Computed properties of K2AgCl3 (I4/mmm)

K2AgCl3 was derived from K2NaCl3 (I4/mmm) by replacing Na by Ag.

Structure relaxed by PBEsol in the program VASP. Also run on that structure: the hybrid HSE06@PBE (GPAW). Relaxed separately: the machine-learned potential PET-OMAD-S and r2SCAN+D3(BJ) (GPAW).

Computing times, on virtual CPUs of a shared server
Method | k-points | One run
PBEsol (VASP) | 6×6×6 | not given
r2SCAN+D3(BJ) (GPAW) | 6×6×6 | 7.3 min on 8 CPUs
HSE06@PBE (GPAW) | 3×3×3 | 4 min on 2 CPUs
PET-OMAD-S | n/a | 2.3 s on 1 CPU
One run is the wall time to compute the 6-atom cell from scratch, at fixed geometry with those k-points, plus any analysis of its bands, orbitals and charges, which differs between methods.

A machine-learned potential finds that this structure, once disturbed, distorts and gains at least 33 meV per atom.

Property | Method and value
Band gap (eV) | PBEsol gives 2.34, HSE06@PBE gives 3.96, r2SCAN+D3(BJ) gives 2.93
Formation energy (eV/atom) | PBEsol gives −1.406, PET-OMAD-S gives −1.411, r2SCAN+D3(BJ) gives −1.701
Volume per atom (Å³) | PBEsol gives 26.58, PET-OMAD-S gives 26.50, r2SCAN+D3(BJ) gives 26.58
Bulk modulus (GPa) | PBEsol gives 23, PET-OMAD-S gives 22
Harmonic-mean electron mass (m_e) | PBEsol gives 0.435
Mean electronic permittivity | PBEsol gives 3.09

In PBEsol the gap is indirect; the valence edge is mainly Ag d and Cl p; the conduction edge is mainly Ag s and Cl s. Local-orbital PBE+D3 in the program CP2K disagrees on the volume per atom, giving 28.61 Å³.

At 0 K, PBEsol finds it unstable, with imaginary vibration at the zone centre (down to 67i cm⁻¹).

The crystal is tetragonal (I4/mmm). Its primitive cell in fractional coordinates:
a, b, c = 4.276, 4.276, 9.231 Å; α, β, γ = 103.39°, 76.61°, 90°
Ag 0 0 0
Cl 0.8484 0.1516 0.3032
Cl 0.1516 0.8484 0.6968
Cl 0.5 0.5 0
K 0.3352 0.6648 0.3296
K 0.6648 0.3352 0.6704

K has 6 Cl at 2.87 to 3.20 Å; Ag has 6 Cl at 2.64 to 3.02 Å.